Relaxed structures: Sc4Rh3Cu

One point defect at a time was put into Sc4Rh3Cu: Cu-on-Sc antisite (14-fold site); Cu vacancy; N interstitial. The perfect cell has 32 atoms. Its lattice was held, and the atoms relaxed.

A neutral Cu-on-Sc antisite (14-fold site) in Sc4Rh3Cu (P4/mmm), 32-atom cell, relaxed in r2SCAN:
{"group": "I4mm", "cell": {"a": 6.364, "c": 26.371}, "sites": [["Cu", "2a", 0, 0, 0.1856], ["Cu", "8c", 0.2265, 0.2265, 0.2454], ["Rh", "8c", 0.2473, 0.2473, 0.6261], ["Rh", "8c", 0.2482, 0.2482, 0.8755], ["Rh", "8c", 0.2482, 0.2482, 0.0012], ["Sc", "2a", 0, 0, 0.0678], ["Sc", "2a", 0, 0, 0.3162], ["Sc", "2a", 0, 0, 0.4394], ["Sc", "2a", 0, 0, 0.5627], ["Sc", "2a", 0, 0, 0.6868], ["Sc", "2a", 0, 0, 0.8099], ["Sc", "2a", 0, 0, 0.939], ["Sc", "4b", 0, 0.5, 0.0627], ["Sc", "4b", 0, 0.5, 0.1851], ["Sc", "4b", 0, 0.5, 0.3135], ["Sc", "4b", 0, 0.5, 0.4386]]}

A neutral Cu-on-Sc antisite (14-fold site) in Sc4Rh3Cu (P4/mmm), 32-atom cell, relaxed in PBEsol:
{"group": "I4mm", "cell": {"a": 6.313, "c": 26.179}, "sites": [["Cu", "2a", 0, 0, 0.1854], ["Cu", "8c", 0.2275, 0.2275, 0.2457], ["Rh", "8c", 0.247, 0.247, 0.6261], ["Rh", "8c", 0.2482, 0.2482, 0.8754], ["Rh", "8c", 0.2482, 0.2482, 0.0012], ["Sc", "2a", 0, 0, 0.0677], ["Sc", "2a", 0, 0, 0.316], ["Sc", "2a", 0, 0, 0.4392], ["Sc", "2a", 0, 0, 0.5626], ["Sc", "2a", 0, 0, 0.6869], ["Sc", "2a", 0, 0, 0.8098], ["Sc", "2a", 0, 0, 0.939], ["Sc", "4b", 0, 0.5, 0.0628], ["Sc", "4b", 0, 0.5, 0.1852], ["Sc", "4b", 0, 0.5, 0.3134], ["Sc", "4b", 0, 0.5, 0.4386]]}

A neutral Cu vacancy in Sc4Rh3Cu (P4/mmm), 32-atom cell, relaxed in r2SCAN:
{"group": "I4/mmm", "cell": {"a": 6.364, "c": 26.371}, "sites": [["Cu", "2a", 0, 0, 0], ["Cu", "4c", 0, 0.5, 0], ["Rh", "4d", 0, 0.5, 0.25], ["Rh", "4e", 0, 0, 0.1238], ["Rh", "4e", 0, 0, 0.2498], ["Rh", "4e", 0, 0, 0.3739], ["Rh", "8g", 0, 0.5, 0.125], ["Sc", "16m", 0.2477, 0.2477, 0.4368], ["Sc", "16m", 0.2495, 0.2495, 0.1878]]}

A neutral Cu vacancy in Sc4Rh3Cu (P4/mmm), 32-atom cell, relaxed in PBEsol:
{"group": "I4/mmm", "cell": {"a": 6.313, "c": 26.179}, "sites": [["Cu", "2a", 0, 0, 0], ["Cu", "4c", 0, 0.5, 0], ["Rh", "4d", 0, 0.5, 0.25], ["Rh", "4e", 0, 0, 0.1236], ["Rh", "4e", 0, 0, 0.2498], ["Rh", "4e", 0, 0, 0.3738], ["Rh", "8g", 0, 0.5, 0.1249], ["Sc", "16m", 0.2475, 0.2475, 0.4368], ["Sc", "16m", 0.2495, 0.2495, 0.1878]]}

A neutral N interstitial in Sc4Rh3Cu (P4/mmm), 32-atom cell, relaxed in r2SCAN:
{"group": "Immm", "cell": {"a": 6.364, "b": 6.364, "c": 26.371}, "sites": [["Cu", "4g", 0, 0.3048, 0], ["Cu", "4h", 0, 0.2286, 0.5], ["N", "2a", 0, 0, 0], ["Rh", "8l", 0, 0.2497, 0.1267], ["Rh", "8l", 0, 0.2502, 0.25], ["Rh", "8l", 0, 0.2528, 0.3737], ["Sc", "8m", 0.2401, 0, 0.0598], ["Sc", "8m", 0.246, 0, 0.432], ["Sc", "8m", 0.2491, 0, 0.3106], ["Sc", "8m", 0.2499, 0.5, 0.3131]]}

A neutral N interstitial in Sc4Rh3Cu (P4/mmm), 32-atom cell, relaxed in PBEsol:
{"group": "Immm", "cell": {"a": 6.313, "b": 6.313, "c": 26.179}, "sites": [["Cu", "4g", 0, 0.3047, 0], ["Cu", "4h", 0, 0.2286, 0.5], ["N", "2a", 0, 0, 0], ["Rh", "8l", 0, 0.2496, 0.1266], ["Rh", "8l", 0, 0.2503, 0.2499], ["Rh", "8l", 0, 0.253, 0.3736], ["Sc", "8m", 0.2405, 0, 0.06], ["Sc", "8m", 0.2459, 0, 0.4321], ["Sc", "8m", 0.2491, 0, 0.3107], ["Sc", "8m", 0.25, 0.5, 0.3129]]}
